LiNa3I4 (I-42m)

LiNa3I4 was derived from LiAg3I4 (I-42m) by replacing Ag by Na.

Method
Our DFT code relaxed the cell in r2SCAN, with our DFT code's soft PAW datasets, plane waves to 500 eV, Gaussian smearing of 0.02 eV. That geometry also served for G0W0@PBEsol (VASP). A copy was also relaxed with PBEsol (our DFT code).

Computing times, on virtual CPUs of a shared Intel Xeon server
Method | k-points | One run
r2SCAN (our DFT code) | 5×5×5 | 3.4 min on 1 CPU
PBEsol (our DFT code) | 5×5×5 | 2.4 min on 1 CPU
MS-B86bl (VASP) | 5×5×5 | not given
r2SCAN+rVV10 (our DFT code) | 5×5×5 | 2.5 min on 1 CPU
HSE06 (our DFT code) | 3×3×3 | 2 min on 2 CPUs
DD-RSH-CAM (VASP) | 3×3×3 | not given
G0W0@PBEsol (VASP) | 3×3×3 | not given
evGW0@r2SCAN (VASP) | 2×2×2 | not given
One run is the wall time to compute the 8-atom cell from scratch, at fixed geometry with those k-points, plus any analysis of its bands, orbitals and charges, which differs between methods. One run of DD-RSH-CAM (VASP) leaves out the run for its permittivity.

The G0W0@PBEsol gap is rough, as its basis and k-mesh aren't fully converged. Spin-orbit coupling is left out of the properties listed below, though the crystal holds I. The formation energy's elemental references include the I2 molecule.

Structure
data_LiNa3I4
_symmetry_space_group_name_H-M 'I-42m'
_symmetry_Int_Tables_number 121
_cell_length_a 6.944
_cell_length_b 6.944
_cell_length_c 13.698
_cell_angle_alpha 90
_cell_angle_beta 90
_cell_angle_gamma 90
loop_
_atom_site_label
_atom_site_fract_x
_atom_site_fract_y
_atom_site_fract_z
Li1 0 0 0
Na1 0 0 0.5
Na2 0 0.5 0.25
I1 0.2674 0.2674 0.3827

Properties
Property | Method and value
Band gap (eV) | r2SCAN gives 4.49, G0W0@PBEsol gives 6.09, PBEsol gives 3.80
Formation energy (eV/atom) | r2SCAN gives −1.513, PBEsol gives −1.341
Volume per atom (Å³) | r2SCAN gives 41.28, PBEsol gives 40.49
Mean static permittivity | r2SCAN gives 4.2, PBEsol gives 4.5

In r2SCAN the gap is direct; the valence edge is mainly I p; the conduction edge is mainly Na s and I s. The self-consistent evGW0@r2SCAN in the program VASP gives a band gap of 6.70 eV. Local-orbital optB88-vdW in the program CP2K has no result, as it failed a test of convergence.

Stability
At 0 K, r2SCAN finds no imaginary vibration at the zone centre, though the machine-learned potential PET-MAD-S 1.6 finds almost no stiffness against one strain.